Computed properties of Ti2IrNiCu2Al2 (P-4m2)

The starting structure is a calculated one from the Open Quantum Materials Database.

Our DFT code relaxed the cell in r2SCAN, with our DFT code's soft PAW datasets, plane waves to 500 eV, Gaussian smearing of 0.1 eV. A copy was also relaxed with PBEsol (our DFT code).

Computing times, on virtual CPUs of a shared Intel Xeon server
Method | k-points | One run
r2SCAN (our DFT code) | 9×9×6 | 1.9 min on 1 CPU
PBEsol (our DFT code) | 9×9×6 | 89 s on 1 CPU
r2SCAN+rVV10 (VASP) | 9×9×6 | not given
HSE06 (our DFT code) | 7×7×5 | 92 s on 4 CPUs
One run is the wall time to compute the 8-atom cell from scratch, at fixed geometry with those k-points, plus any analysis of its bands, orbitals and charges, which differs between methods.

The properties listed below are for a state with no moment on Ni. The resistivity is only the part that phonons cause in a perfect, ordered crystal, by the Boltzmann equation with harmonic phonons and no thermal expansion. In tests, half of 74 compounds measured 1.1 to 2 times r2SCAN's value, or 1.2 to 2.1 times PBEsol's, in part from their defects. A quarter measured more, carbides often several times as much, and a few about a third less than was computed. Spin-orbit coupling is left out, and can matter with Ir: in tests with Ta, W, Re, Ir and Pt, leaving it out put the resistivity 4 to 36% low. With a mean free path under about 3 nm a real metal's resistivity begins to saturate. That is left out, and may be why PBEsol puts titanium's and vanadium's about 25% high. Vanadium's is 60% high in r2SCAN, which makes its coupling too strong. The mean over directions is the inverse of the mean conductivity, and is near a polycrystal's value.

Method | Formation energy (eV/atom) | Volume per atom (Å³) | Resistivity from phonons at 300 K (mean over directions), in μΩ cm | Bulk modulus (GPa)
r2SCAN | −0.607 | 13.43 | 58.8 | n/a
PBEsol | −0.566 | 13.28 | 62.9 | 179

It has no band gap in r2SCAN. It has none in HSE06 either.

At 0 K, r2SCAN finds no imaginary vibration in a supercell of 144 atoms.

The crystal is tetragonal (P-4m2). Its primitive cell in extended XYZ format, in Å:
8
Lattice="4.2312 0 0 0 4.2312 0 0 0 6" pbc="T T T"
Al 0 2.116 4.54
Al 2.116 0 1.46
Ti 0 2.116 1.464
Ti 2.116 0 4.536
Ni 0 0 0
Cu 2.116 2.116 0
Cu 0 0 3
Ir 2.116 2.116 3